Relaxed structures: K2SbNbO6

Shear strain was applied to K2SbNbO6 between [100] and [010]. The strain is the decrease of the right angle between them, in hundredths of a radian. Indices refer to the conventional cell of the ordered crystal (Pmm2). On the tetragonal axes of the simpler crystal in which O and Sb aren't told apart, [010] is of the type <001> and [100] is of the type <100>. Only the atoms relaxed in the strained cells.

K2SbNbO6 (Pm), +1.5% shear strain between [100] and [010], relaxed in r2SCAN (VASP):
10
Lattice="3.98 0.0299 -0.0001 0.0595 7.9325 0 -0.0001 0 4.006" pbc="T T T"
Nb 3.921 0.029 0.028
O 0.023 0 1.91
O 0.03 3.967 1.947
K 1.996 2.009 1.964
K 2.025 5.952 1.964
O 2.016 0.018 3.916
O 0.026 1.989 3.942
O 0.054 5.943 3.942
Sb 0.033 3.966 3.952
O 2.024 3.981 3.954

K2SbNbO6 (Pm), +1.5% shear strain between [100] and [010], relaxed in PBEsol (VASP) (doubtful: it relaxed to a cell whose proportions differ from the given one's by over 8%):
10
Lattice="3.981 0.0299 -0.0001 0.0595 7.9328 0 -0.0001 0 4.0048" pbc="T T T"
Nb 3.934 0.029 0.023
O 0.018 0 1.916
O 0.031 3.967 1.946
K 1.998 1.999 1.964
K 2.028 5.963 1.964
O 2.01 0.017 3.916
O 0.023 1.978 3.94
Sb 0.032 3.966 3.95
O 0.054 5.954 3.94
O 2.024 3.981 3.953

K2SbNbO6 (Pm), +3% shear strain between [100] and [010], relaxed in r2SCAN (VASP):
10
Lattice="3.98 0.0597 -0.0001 0.119 7.9325 0 -0.0001 0 4.006" pbc="T T T"
Nb 3.918 0.059 0.027
O 0.024 0 1.911
O 0.06 3.967 1.947
K 2.011 2.024 1.964
K 2.068 5.967 1.964
O 2.018 0.036 3.917
O 0.042 1.988 3.942
O 0.098 5.943 3.942
Sb 0.062 3.965 3.952
O 2.053 3.995 3.954

K2SbNbO6 (Pm), +3% shear strain between [100] and [010], relaxed in PBEsol (VASP) (doubtful: it relaxed to a cell whose proportions differ from the given one's by over 8%):
10
Lattice="3.981 0.0597 -0.0001 0.119 7.9328 0 -0.0001 0 4.0048" pbc="T T T"
Nb 3.928 0.059 0.023
O 0.022 0 1.916
O 0.06 3.967 1.946
K 2.011 2.014 1.963
K 2.071 5.977 1.964
O 2.013 0.035 3.917
O 0.039 1.978 3.94
Sb 0.062 3.965 3.95
O 0.1 5.953 3.94
O 2.054 3.995 3.953

K2SbNbO6 (Pm), +4.5% shear strain between [100] and [010], relaxed in r2SCAN (VASP):
10
Lattice="3.98 0.0896 -0.0001 0.1784 7.9325 0 -0.0001 0 4.006" pbc="T T T"
Nb 3.917 0.088 0.028
O 0.09 3.967 1.947
O 0.204 7.932 1.911
K 2.027 2.039 1.964
K 2.113 5.981 1.965
O 2.019 0.054 3.915
O 0.057 1.987 3.941
O 0.142 5.942 3.942
Sb 0.092 3.964 3.952
O 2.083 4.01 3.954

K2SbNbO6 (Pm), +4.5% shear strain between [100] and [010], relaxed in PBEsol (VASP) (doubtful: it relaxed to a cell whose proportions differ from the given one's by over 8%):
10
Lattice="3.981 0.0896 -0.0001 0.1785 7.9328 0 -0.0001 0 4.0048" pbc="T T T"
Nb 3.925 0.088 0.022
O 0.022 0 1.916
O 0.09 3.968 1.946
K 2.026 2.029 1.963
K 2.115 5.991 1.964
O 2.014 0.052 3.917
O 0.054 1.977 3.94
O 0.145 5.953 3.94
Sb 0.092 3.965 3.95
O 2.083 4.01 3.953
